Lu2CoNi2B6 (Cmmm)

The starting structure is that of Lu2Ni3B6 (Cmmm), with the Ni on one of its sites replaced by Co.

Method
VASP relaxed the atoms and the lattice in PBE, with PBE PAW potentials (B, Co, Ni_pv, Lu_3), a 520 eV cutoff, Gaussian smearing of 0.1 eV and 5×5×8 k-points along the computed cell's own vectors. The spins are collinear and spin–orbit coupling is left out, so no moment has an orbital part. An atom's moment is the part within a sphere round it, so the atoms' moments needn't add up to the cell's.

Computing times, on virtual CPUs of a shared server
Method | k-points | Work | Runs | Total CPU time
PBE (VASP) | 5×5×8 | 1 cell of 11 atoms, relaxed | 6 | 3.5 h
A total includes any relaxation, mostly from another method's geometry, and further runs for band edges, spin states, other properties or references, whose cells and meshes can differ.

The PBE formation energy is against the pure elements, each relaxed by the same method, and has no fitted corrections. In a test on known compounds, such values lay typically 0.05 eV per atom from measured enthalpies, and over 0.18 in one case of ten. It doesn't show whether the crystal is stable against other compounds.

Structure
The crystal is orthorhombic (Cmmm). Its 11-atom cell in JSON:
{"lattice_angstrom": [[3.8216, -4.2642, 0.0], [3.8216, 4.2642, 0.0], [0.0, 0.0, 3.4148]], "species": ["B", "B", "B", "B", "B", "B", "Co", "Ni", "Ni", "Lu", "Lu"], "fractional": [[0.6116, 0.6116, 0.5], [0.3884, 0.3884, 0.5], [0.6189, 0.9178, 0.5], [0.3811, 0.0822, 0.5], [0.9178, 0.6189, 0.5], [0.0822, 0.3811, 0.5], [0.0, 0.0, 0.5], [0.7736, 0.7736, 0.0], [0.2264, 0.2264, 0.0], [0.274, 0.726, 0.0], [0.726, 0.274, 0.0]]}

Spin moments in μB, in the same order of atoms:
PBE: 0.00 0.00 0.00 0.00 0.00 0.00 0.00 0.00 0.00 0.00 0.00

Results
Net spin moment of the 11-atom cell: PBE gives 0.00 μB
Formation energy: PBE gives −0.589 eV/atom
Volume: PBE gives 10.12 Å³ per atom

In PBE the state given has no atom with a moment of 0.1 μB or more, and no gap or one of under 0.1 eV. Its spins started with sizes of 2.5 μB on Co and 1.5 μB on Ni. The crystal was first relaxed from a start with parallel spins, and two other patterns of signs were then tried at that geometry. Both ended with much the same moments as the first. An order that wasn't tried may lie lower. The relaxation kept the symmetry of the atoms and their starting spins. Any distortions of under 0.02 Å were then averaged out.